Relaxed structures: Hf2Se3Te

In Hf2Se3Te, one Se atom in 12 (site 1 of 3) was replaced by S or Cl. All runs used one cell of 24 atoms, in which the atoms and the lattice relaxed.

Hf2Se3Te (P3m1), relaxed in PBE+D3(BJ) (VASP):
{"group": "P3m1", "cell": {"a": 3.672, "c": 13.026}, "sites": [["Hf", "1a", 0, 0, 0.2552], ["Hf", "1c", "2/3", "1/3", 0.7349], ["Se", "1a", 0, 0, 0.6127], ["Se", "1c", "2/3", "1/3", 0.1272], ["Se", "1c", "2/3", "1/3", 0.3831], ["Te", "1a", 0, 0, 0.8869]]}

Hf2Se3Te (P3m1), relaxed in rev-vdW-DF2 (CP2K):
{"group": "P3m1", "cell": {"a": 3.709, "c": 13.273}, "sites": [["Hf", "1a", 0, 0, 0.7439], ["Hf", "1c", "2/3", "1/3", 0.2659], ["Se", "1a", 0, 0, 0.3856], ["Se", "1c", "2/3", "1/3", 0.6184], ["Se", "1c", "2/3", "1/3", 0.8695], ["Te", "1a", 0, 0, 0.1167]]}

S substituting for Se (site 1 of 3) in Hf2Se3Te (P3m1), 1 in 12, relaxed in PBE+D3(BJ) (VASP):
{"group": "P3m1", "cell": {"a": 7.316, "c": 13.042}, "sites": [["Hf", "1a", 0, 0, 0.265], ["Hf", "1c", "2/3", "1/3", 0.7398], ["Hf", "3d", 0.0001, 0.5, 0.2651], ["Hf", "3d", 0.165, 0.3299, 0.7489], ["S", "1a", 0, 0, 0.8632], ["Se", "1a", 0, 0, 0.6167], ["Se", "1c", "2/3", "1/3", 0.3874], ["Se", "3d", 0.0037, 0.5018, 0.618], ["Se", "3d", 0.1667, 0.3334, 0.3874], ["Se", "3d", 0.5015, 0.003, 0.8737], ["Te", "1c", "2/3", "1/3", 0.1124], ["Te", "3d", 0.1664, 0.3328, 0.1122]]}

S substituting for Se (site 1 of 3) in Hf2Se3Te (P3m1), 1 in 12, relaxed in rev-vdW-DF2 (CP2K):
{"group": "P3m1", "cell": {"a": 7.395, "c": 13.247}, "sites": [["Hf", "1a", 0, 0, 0.2652], ["Hf", "1c", "2/3", "1/3", 0.7372], ["Hf", "3d", 0.0001, 0.5001, 0.2656], ["Hf", "3d", 0.1649, 0.3298, 0.7488], ["S", "1a", 0, 0, 0.8608], ["Se", "1a", 0, 0, 0.6185], ["Se", "1c", "2/3", "1/3", 0.3858], ["Se", "3d", 0.0041, 0.5021, 0.6192], ["Se", "3d", 0.1666, 0.3333, 0.3857], ["Se", "3d", 0.5017, 0.0035, 0.8707], ["Te", "1c", "2/3", "1/3", 0.1159], ["Te", "3d", 0.1665, 0.3329, 0.1154]]}

Cl substituting for Se (site 1 of 3) in Hf2Se3Te (P3m1), 1 in 12, relaxed in PBE+D3(BJ) (VASP):
{"group": "P3m1", "cell": {"a": 7.31, "c": 13.082}, "sites": [["Cl", "1a", 0, 0, 0.8669], ["Hf", "1a", 0, 0, 0.2675], ["Hf", "1c", "2/3", "1/3", 0.7451], ["Hf", "3d", 0.171, 0.3421, 0.742], ["Hf", "3d", 0.5, 0.0001, 0.266], ["Se", "1a", 0, 0, 0.6221], ["Se", "1c", "2/3", "1/3", 0.3883], ["Se", "3d", 0.0004, 0.5002, 0.8727], ["Se", "3d", 0.0013, 0.5006, 0.6152], ["Se", "3d", 0.1669, 0.3337, 0.3885], ["Te", "1c", "2/3", "1/3", 0.1141], ["Te", "3d", 0.1663, 0.3326, 0.1144]]}

Cl substituting for Se (site 1 of 3) in Hf2Se3Te (P3m1), 1 in 12, relaxed in rev-vdW-DF2 (CP2K):
{"group": "P3m1", "cell": {"a": 7.395, "c": 13.279}, "sites": [["Cl", "1a", 0, 0, 0.866], ["Hf", "1a", 0, 0, 0.2677], ["Hf", "1c", "2/3", "1/3", 0.745], ["Hf", "3d", 0.0001, 0.5, 0.2659], ["Hf", "3d", 0.1725, 0.3451, 0.7413], ["Se", "1a", 0, 0, 0.6255], ["Se", "1c", "2/3", "1/3", 0.3862], ["Se", "3d", 0.0008, 0.5004, 0.6164], ["Se", "3d", 0.1668, 0.3336, 0.3865], ["Se", "3d", 0.5001, 0.0003, 0.8702], ["Te", "1c", "2/3", "1/3", 0.1171], ["Te", "3d", 0.1663, 0.3325, 0.1172]]}
